Relaxed structures: Lu2C3N6

In Lu2C3N6, a fraction x of the Lu atoms was replaced by In. Every composition used one cell of 22 atoms with 4 of these sites, and the atoms and the lattice relaxed.

Lu2C3N6 (R-3c), relaxed in LDA (VASP):
{"group": "R-3c", "cell": {"a": 6.156, "c": 29.411}, "sites": [["C", "18e", 0, 0.2931, 0.75], ["Lu", "12c", 0, 0, 0.164], ["N", "36f", 0.0047, 0.4161, 0.4557]]}

Lu2C3N6 (R-3c), relaxed in r2SCAN-L (VASP):
{"group": "R-3c", "cell": {"a": 6.269, "c": 29.568}, "sites": [["C", "18e", 0, 0.2964, 0.25], ["Lu", "12c", 0, 0, 0.1641], ["N", "36f", 0.0043, 0.4101, 0.956]]}

Lu2C3N6 (R-3c), relaxed in CAM-B3LYP (our DFT code):
{"group": "R-3c", "cell": {"a": 6.334, "c": 29.397}, "sites": [["C", "18e", 0, 0.2958, 0.25], ["Lu", "12c", 0, 0, 0.1637], ["N", "36f", 0.0051, 0.4107, 0.9557]]}

Lu2C3N6 (R-3c), relaxed in rev-vdW-DF2 (CP2K):
{"group": "R-3c", "cell": {"a": 6.252, "c": 29.631}, "sites": [["C", "18e", 0, 0.2971, 0.25], ["Lu", "12c", 0, 0, 0.1639], ["N", "36f", 0.0046, 0.4092, 0.9562]]}

Lu3InC6N12 (R3), relaxed in PBEsol (our DFT code):
{"group": "R3", "cell": {"a": 6.213, "c": 29.323}, "sites": [["C", "9b", 0.0022, 0.6998, 0.2507], ["C", "9b", 0.0098, 0.2964, 0.7492], ["In", "3a", 0, 0, 0.6636], ["Lu", "3a", 0, 0, 0.1648], ["Lu", "3a", 0, 0, 0.3363], ["Lu", "3a", 0, 0, 0.8355], ["N", "9b", 0.0012, 0.5957, 0.9572], ["N", "9b", 0.0029, 0.4192, 0.4555], ["N", "9b", 0.0724, 0.7363, 0.8776], ["N", "9b", 0.0761, 0.3438, 0.3764]]}

Lu3InC6N12 (R3), relaxed in r2SCAN+SOC (our DFT code):
{"group": "R3", "cell": {"a": 6.224, "c": 29.32}, "sites": [["C", "9b", 0.0311, 0.6702, 0.416], ["C", "9b", 0.0435, 0.3684, 0.9175], ["In", "3a", 0, 0, 0.3361], ["Lu", "3a", 0, 0, 0.1645], ["Lu", "3a", 0, 0, 0.6639], ["Lu", "3a", 0, 0, 0.8351], ["N", "9b", 0.0005, 0.5981, 0.0428], ["N", "9b", 0.0025, 0.6017, 0.4557], ["N", "9b", 0.0102, 0.4067, 0.957], ["N", "9b", 0.0804, 0.3361, 0.8778]]}

Lu3InC6N12 (R3), relaxed in HSE06 (our DFT code):
{"group": "R3", "cell": {"a": 6.279, "c": 29.229}, "sites": [["C", "9b", 0.0052, 0.6998, 0.2507], ["C", "9b", 0.008, 0.2959, 0.7492], ["In", "3a", 0, 0, 0.6636], ["Lu", "3a", 0, 0, 0.1645], ["Lu", "3a", 0, 0, 0.3363], ["Lu", "3a", 0, 0, 0.8359], ["N", "9b", 0.0039, 0.4158, 0.4554], ["N", "9b", 0.0686, 0.7316, 0.8778], ["N", "9b", 0.0726, 0.7378, 0.2904], ["N", "9b", 0.0765, 0.3453, 0.3764]]}

LuInC3N6 (R3c), relaxed in PBEsol (our DFT code):
{"group": "R3c", "cell": {"a": 6.184, "c": 29.191}, "sites": [["C", "18b", 0.0406, 0.364, 0.4168], ["In", "6a", 0, 0, 0.3359], ["Lu", "6a", 0, 0, 0.164], ["N", "18b", 0.0096, 0.4045, 0.4567], ["N", "18b", 0.076, 0.3341, 0.3765]]}

LuInC3N6 (R3c), relaxed in LDA (VASP):
{"group": "R3c", "cell": {"a": 6.091, "c": 29.166}, "sites": [["C", "18b", 0.0102, 0.3031, 0.2499], ["In", "6a", 0, 0, 0.1642], ["Lu", "6a", 0, 0, 0.3359], ["N", "18b", 0.0717, 0.3433, 0.8767], ["N", "18b", 0.076, 0.3334, 0.29]]}

LuInC3N6 (R3c), relaxed in r2SCAN+SOC (our DFT code):
{"group": "R3c", "cell": {"a": 6.186, "c": 29.179}, "sites": [["C", "18b", 0.0381, 0.3612, 0.4168], ["In", "6a", 0, 0, 0.3357], ["Lu", "6a", 0, 0, 0.1641], ["N", "18b", 0.0007, 0.4056, 0.0432], ["N", "18b", 0.0096, 0.4006, 0.4567]]}

LuInC3N6 (R3c), relaxed in r2SCAN-L (VASP):
{"group": "R3c", "cell": {"a": 6.196, "c": 29.294}, "sites": [["C", "18b", 0.0109, 0.3053, 0.2499], ["In", "6a", 0, 0, 0.1642], ["Lu", "6a", 0, 0, 0.3361], ["N", "18b", 0.0673, 0.3432, 0.8766], ["N", "18b", 0.0728, 0.3333, 0.2902]]}

LuInC3N6 (R3c), relaxed in CAM-B3LYP (our DFT code):
{"group": "R3c", "cell": {"a": 6.231, "c": 29.084}, "sites": [["C", "18b", 0.0119, 0.3052, 0.2499], ["In", "6a", 0, 0, 0.164], ["Lu", "6a", 0, 0, 0.3363], ["N", "18b", 0.0694, 0.3453, 0.8769], ["N", "18b", 0.0758, 0.3353, 0.2898]]}

LuInC3N6 (R3c), relaxed in HSE06 (our DFT code):
{"group": "R3c", "cell": {"a": 6.233, "c": 29.074}, "sites": [["C", "18b", 0.0116, 0.3043, 0.2499], ["In", "6a", 0, 0, 0.164], ["Lu", "6a", 0, 0, 0.3362], ["N", "18b", 0.0697, 0.345, 0.8767], ["N", "18b", 0.0757, 0.3346, 0.29]]}

LuInC3N6 (R3c), relaxed in rev-vdW-DF2 (CP2K):
{"group": "R3c", "cell": {"a": 6.209, "c": 29.423}, "sites": [["C", "18b", 0.0363, 0.3613, 0.4168], ["In", "6a", 0, 0, 0.336], ["Lu", "6a", 0, 0, 0.164], ["N", "18b", 0.007, 0.3984, 0.4569], ["N", "18b", 0.0707, 0.3361, 0.3763]]}

LuIn3C6N12 (R3), relaxed in PBEsol (our DFT code):
{"group": "R3", "cell": {"a": 6.137, "c": 29.08}, "sites": [["C", "9b", 0.0027, 0.707, 0.7506], ["C", "9b", 0.0046, 0.3077, 0.2493], ["In", "3a", 0, 0, 0.1637], ["In", "3a", 0, 0, 0.664], ["In", "3a", 0, 0, 0.8365], ["Lu", "3a", 0, 0, 0.3354], ["N", "9b", 0.0058, 0.5958, 0.4576], ["N", "9b", 0.0641, 0.3388, 0.8754], ["N", "9b", 0.0648, 0.334, 0.29], ["N", "9b", 0.078, 0.7365, 0.3772]]}

LuIn3C6N12 (R3), relaxed in r2SCAN+SOC (our DFT code):
{"group": "R3", "cell": {"a": 6.136, "c": 29.055}, "sites": [["C", "9b", 0.0038, 0.7049, 0.7506], ["C", "9b", 0.0041, 0.31, 0.2493], ["In", "3a", 0, 0, 0.164], ["In", "3a", 0, 0, 0.6642], ["In", "3a", 0, 0, 0.8362], ["Lu", "3a", 0, 0, 0.3353], ["N", "9b", 0.0048, 0.5986, 0.4576], ["N", "9b", 0.0609, 0.3378, 0.8754], ["N", "9b", 0.0619, 0.3354, 0.29], ["N", "9b", 0.0729, 0.7313, 0.3772]]}

LuIn3C6N12 (R3), relaxed in HSE06 (our DFT code):
{"group": "R3", "cell": {"a": 6.175, "c": 28.945}, "sites": [["C", "9b", 0.0288, 0.358, 0.4174], ["C", "9b", 0.0411, 0.672, 0.916], ["In", "3a", 0, 0, 0.1635], ["In", "3a", 0, 0, 0.3361], ["In", "3a", 0, 0, 0.8362], ["Lu", "3a", 0, 0, 0.6643], ["N", "9b", 0.0026, 0.3981, 0.0435], ["N", "9b", 0.0047, 0.3972, 0.4578], ["N", "9b", 0.0105, 0.6022, 0.956], ["N", "9b", 0.0763, 0.738, 0.8758]]}

In2C3N6 (R-3c), relaxed in r2SCAN (our DFT code):
{"group": "R-3c", "cell": {"a": 6.095, "c": 28.912}, "sites": [["C", "18e", 0, 0.303, 0.25], ["In", "12c", 0, 0, 0.1638], ["N", "36f", 0.0047, 0.3987, 0.9574]]}

In2C3N6 (R-3c), relaxed in r2SCAN+SOC (our DFT code):
{"group": "R-3c", "cell": {"a": 6.094, "c": 28.912}, "sites": [["C", "18e", 0, 0.3029, 0.75], ["In", "12c", 0, 0, 0.1638], ["N", "36f", 0.0048, 0.3987, 0.4574]]}

In2C3N6 (R-3c), relaxed in CAM-B3LYP (our DFT code):
{"group": "R-3c", "cell": {"a": 6.117, "c": 28.781}, "sites": [["C", "18e", 0, 0.3021, 0.75], ["In", "12c", 0, 0, 0.1634], ["N", "36f", 0.0048, 0.4009, 0.4572]]}

In2C3N6 (R-3c), relaxed in HSE06 (our DFT code):
{"group": "R-3c", "cell": {"a": 6.123, "c": 28.791}, "sites": [["C", "18e", 0, 0.3013, 0.25], ["In", "12c", 0, 0, 0.1635], ["N", "36f", 0.0051, 0.4014, 0.9573]]}

In2C3N6 (R-3c), relaxed in rev-vdW-DF2 (CP2K):
{"group": "R-3c", "cell": {"a": 6.147, "c": 29.2}, "sites": [["C", "18e", 0, 0.3034, 0.75], ["In", "12c", 0, 0, 0.1635], ["N", "36f", 0.0056, 0.3974, 0.4575]]}
